Monoclinic C4H7N3Te2 from first principles

C4H7N3Te2 was modelled from C4H7N3O2 (P21/c) by replacing O by Te.

HSE06+D3: hybrid DFT (VASP), gave the structure
r2SCAN+D3(BJ): meta-GGA DFT (our DFT code), relaxed for itself

Computing times, on virtual CPUs of a shared AMD EPYC server
Method | k-points | One run
HSE06+D3 (VASP) | 3×2×2 | not given
r2SCAN+D3(BJ) (our DFT code) | 4×3×2 | 2.3 min on 2 CPUs
rMS-RPBEl (VASP) | 4×3×2 | not given
r2SCAN+rVV10 (our DFT code) | 4×3×2 | 63 s on 12 CPUs
DD-RSH-CAM (our DFT code) | 2×2×1 | 1.8 min on 2 CPUs
One run is the wall time to compute the 64-atom cell from scratch, at fixed geometry with those k-points, plus any analysis of its bands, orbitals and charges, which differs between methods. One run of DD-RSH-CAM (our DFT code) leaves out the run for its permittivity. Semilocal runs correct the energies, forces and stresses of HSE06+D3 (VASP) for a coarse k-mesh, and a single run's time leaves them out.

An atom moved by 1.9 Å as the cell relaxed, so its bonds may not be those that it was built with. Spin-orbit coupling is left out of the properties listed below, though the crystal holds Te. The formation energy's elemental references include diamond-cubic C. HSE06+D3 (VASP): In tests on layered crystals, this functional mostly had a layer's own lattice within 1%, but put the layers 2 to 3% too far apart. The HSE06+D3 k-mesh is coarse, which can put its gap about 0.05 eV off.

Method | Band gap (eV) | Formation energy (eV/atom) | Volume per atom (Å³) | Harmonic-mean electron mass (m_e)
HSE06+D3 | 1.39 | n/a | 13.52 | 0.347
r2SCAN+D3(BJ) | 0.82 | 0.056 | 13.34 | 0.372

In HSE06+D3 the gap is direct. The hybrid DD-RSH-CAM in our DFT code disagrees on the band gap, giving 2.22 eV. rVV10 in our DFT code disagrees on the band gap, giving 0.22 eV. The machine-learned potential SevenNet-0+D3(BJ) has no result, as it relaxes the crystal to another structure.

At 0 K, rVV10 in our DFT code finds no imaginary vibration at the zone centre. In r2SCAN+D3(BJ) it is unstable against its elements.

The crystal is monoclinic, P21/c (No. 14), with a = 6.365 Å, b = 9.123 Å, c = 14.908 Å, β = 90.8°. Its sites are H 4e (0.414, 0.645, 0.0489), 4e (0.443, 0.333, 0.3335), 4e (0.560, 0.418, 0.4285), 4e (0.625, 0.476, 0.3191), 4e (0.053, 0.881, 0.0372), 4e (0.023, 0.426, 0.3516), 4e (0.091, 0.254, 0.3989); C 4e (0.288, 0.523, 0.1495), 4e (0.233, 0.771, 0.1403), 4e (0.587, 0.381, 0.3600), 4e (0.030, 0.838, 0.1045); N 4e (0.194, 0.705, 0.2307), 4e (0.230, 0.556, 0.2291), 4e (0.289, 0.638, 0.0899); Te 4e (0.776, 0.304, 0.1499), 4e (0.351, 0.306, 0.1110).